Relaxed structures: SnPtS2Se2

A uniaxial stress strained SnPtS2Se2 along [001]. Positive strain is tensile. Indices refer to the conventional cell of the ordered crystal (C2/m). The atoms and the rest of the lattice relaxed, so that the only stress is the imposed one.

SnPtS2Se2 (C2/m), relaxed in r2SCAN+D3(BJ):
{"group": "C2/m", "cell": {"a": 13.317, "b": 3.67, "c": 6.347, "beta": 116.02}, "sites": [["Pt", "2d", 0, 0.5, 0.5], ["S", "4i", 0.105, 0, 0.7442], ["Se", "4i", 0.1288, 0.5, 0.3034], ["Sn", "2a", 0, 0, 0]]}

SnPtS2Se2 (C2/m), relaxed in HSE06+D3(BJ):
{"group": "C2/m", "cell": {"a": 12.79, "b": 3.632, "c": 6.288, "beta": 116.92}, "sites": [["Pt", "2d", 0, 0.5, 0.5], ["S", "4i", 0.1095, 0, 0.749], ["Se", "4i", 0.1339, 0.5, 0.3079], ["Sn", "2a", 0, 0, 0]]}

SnPtS2Se2 (C2/m), -1.6% uniaxial strain along [001], relaxed in r2SCAN+D3(BJ):
{"group": "C2/m", "cell": {"a": 13.396, "b": 3.682, "c": 6.244, "beta": 115.82}, "sites": [["Pt", "2d", 0, 0.5, 0.5], ["S", "4i", 0.1048, 0, 0.7441], ["Se", "4i", 0.129, 0.5, 0.3029], ["Sn", "2a", 0, 0, 0]]}

SnPtS2Se2 (C2/m), -1.6% uniaxial strain along [001], relaxed in rVV10:
{"group": "C2/m", "cell": {"a": 13.231, "b": 3.762, "c": 6.406, "beta": 116.82}, "sites": [["Pt", "2d", 0, 0.5, 0.5], ["S", "4i", 0.1086, 0, 0.747], ["Se", "4i", 0.1344, 0.5, 0.3085], ["Sn", "2a", 0, 0, 0]]}

SnPtS2Se2 (C2/m), -1.6% uniaxial strain along [001], relaxed in HSE06+D3(BJ):
{"group": "C2/m", "cell": {"a": 12.877, "b": 3.643, "c": 6.185, "beta": 116.75}, "sites": [["Pt", "2d", 0, 0.5, 0.5], ["S", "4i", 0.1093, 0, 0.7488], ["Se", "4i", 0.1339, 0.5, 0.3076], ["Sn", "2a", 0, 0, 0]]}

SnPtS2Se2 (C2/m), -0.8% uniaxial strain along [001], relaxed in r2SCAN+D3(BJ):
{"group": "C2/m", "cell": {"a": 13.354, "b": 3.676, "c": 6.295, "beta": 115.89}, "sites": [["Pt", "2d", 0, 0.5, 0.5], ["S", "4i", 0.1049, 0, 0.7441], ["Se", "4i", 0.1289, 0.5, 0.303], ["Sn", "2a", 0, 0, 0]]}

SnPtS2Se2 (C2/m), -0.8% uniaxial strain along [001], relaxed in rVV10:
{"group": "C2/m", "cell": {"a": 13.186, "b": 3.756, "c": 6.458, "beta": 116.95}, "sites": [["Pt", "2d", 0, 0.5, 0.5], ["S", "4i", 0.1088, 0, 0.7471], ["Se", "4i", 0.1344, 0.5, 0.3089], ["Sn", "2a", 0, 0, 0]]}

SnPtS2Se2 (C2/m), -0.8% uniaxial strain along [001], relaxed in HSE06+D3(BJ):
{"group": "C2/m", "cell": {"a": 12.833, "b": 3.637, "c": 6.235, "beta": 116.82}, "sites": [["Pt", "2d", 0, 0.5, 0.5], ["S", "4i", 0.1094, 0, 0.7489], ["Se", "4i", 0.1339, 0.5, 0.3077], ["Sn", "2a", 0, 0, 0]]}

SnPtS2Se2 (C2/m), +0.8% uniaxial strain along [001], relaxed in r2SCAN+D3(BJ):
{"group": "C2/m", "cell": {"a": 13.278, "b": 3.665, "c": 6.396, "beta": 116.17}, "sites": [["Pt", "2d", 0, 0.5, 0.5], ["S", "4i", 0.1052, 0, 0.7445], ["Se", "4i", 0.1289, 0.5, 0.3039], ["Sn", "2a", 0, 0, 0]]}

SnPtS2Se2 (C2/m), +0.8% uniaxial strain along [001], relaxed in rVV10:
{"group": "C2/m", "cell": {"a": 13.102, "b": 3.747, "c": 6.561, "beta": 117.33}, "sites": [["Pt", "2d", 0, 0.5, 0.5], ["S", "4i", 0.1093, 0, 0.7477], ["Se", "4i", 0.1346, 0.5, 0.3101], ["Sn", "2a", 0, 0, 0]]}

SnPtS2Se2 (C2/m), +0.8% uniaxial strain along [001], relaxed in HSE06+D3(BJ):
{"group": "C2/m", "cell": {"a": 12.747, "b": 3.627, "c": 6.336, "beta": 117.07}, "sites": [["Pt", "2d", 0, 0.5, 0.5], ["S", "4i", 0.1097, 0, 0.7492], ["Se", "4i", 0.1339, 0.5, 0.3083], ["Sn", "2a", 0, 0, 0]]}

SnPtS2Se2 (C2/m), +1.6% uniaxial strain along [001], relaxed in r2SCAN+D3(BJ):
{"group": "C2/m", "cell": {"a": 13.238, "b": 3.661, "c": 6.447, "beta": 116.33}, "sites": [["Pt", "2d", 0, 0.5, 0.5], ["S", "4i", 0.1054, 0, 0.7447], ["Se", "4i", 0.1288, 0.5, 0.3043], ["Sn", "2a", 0, 0, 0]]}

SnPtS2Se2 (C2/m), +1.6% uniaxial strain along [001], relaxed in rVV10:
{"group": "C2/m", "cell": {"a": 13.058, "b": 3.743, "c": 6.614, "beta": 117.53}, "sites": [["Pt", "2d", 0, 0.5, 0.5], ["S", "4i", 0.1096, 0, 0.748], ["Se", "4i", 0.1347, 0.5, 0.3107], ["Sn", "2a", 0, 0, 0]]}

SnPtS2Se2 (C2/m), +1.6% uniaxial strain along [001], relaxed in HSE06+D3(BJ):
{"group": "C2/m", "cell": {"a": 12.705, "b": 3.622, "c": 6.386, "beta": 117.23}, "sites": [["Pt", "2d", 0, 0.5, 0.5], ["S", "4i", 0.1099, 0, 0.7494], ["Se", "4i", 0.1339, 0.5, 0.3087], ["Sn", "2a", 0, 0, 0]]}

SnPtS2Se2 (C2/m), +1.6% uniaxial strain along [001], other dimensions held, relaxed in r2SCAN+D3(BJ):
{"group": "C2/m", "cell": {"a": 13.355, "b": 3.67, "c": 6.449, "beta": 116.35}, "sites": [["Pt", "2d", 0, 0.5, 0.5], ["S", "4i", 0.1043, 0, 0.7442], ["Se", "4i", 0.1277, 0.5, 0.3043], ["Sn", "2a", 0, 0, 0]]}

SnPtS2Se2 (C2/m), +1.6% uniaxial strain along [001], other dimensions held, relaxed in rVV10:
{"group": "C2/m", "cell": {"a": 13.191, "b": 3.751, "c": 6.616, "beta": 117.54}, "sites": [["Pt", "2d", 0, 0.5, 0.5], ["S", "4i", 0.1085, 0, 0.7475], ["Se", "4i", 0.1334, 0.5, 0.3107], ["Sn", "2a", 0, 0, 0]]}

SnPtS2Se2 (C2/m), +1.6% uniaxial strain along [001], other dimensions held, relaxed in HSE06+D3(BJ):
{"group": "C2/m", "cell": {"a": 12.832, "b": 3.632, "c": 6.388, "beta": 117.3}, "sites": [["Pt", "2d", 0, 0.5, 0.5], ["S", "4i", 0.1088, 0, 0.7491], ["Se", "4i", 0.1327, 0.5, 0.3088], ["Sn", "2a", 0, 0, 0]]}
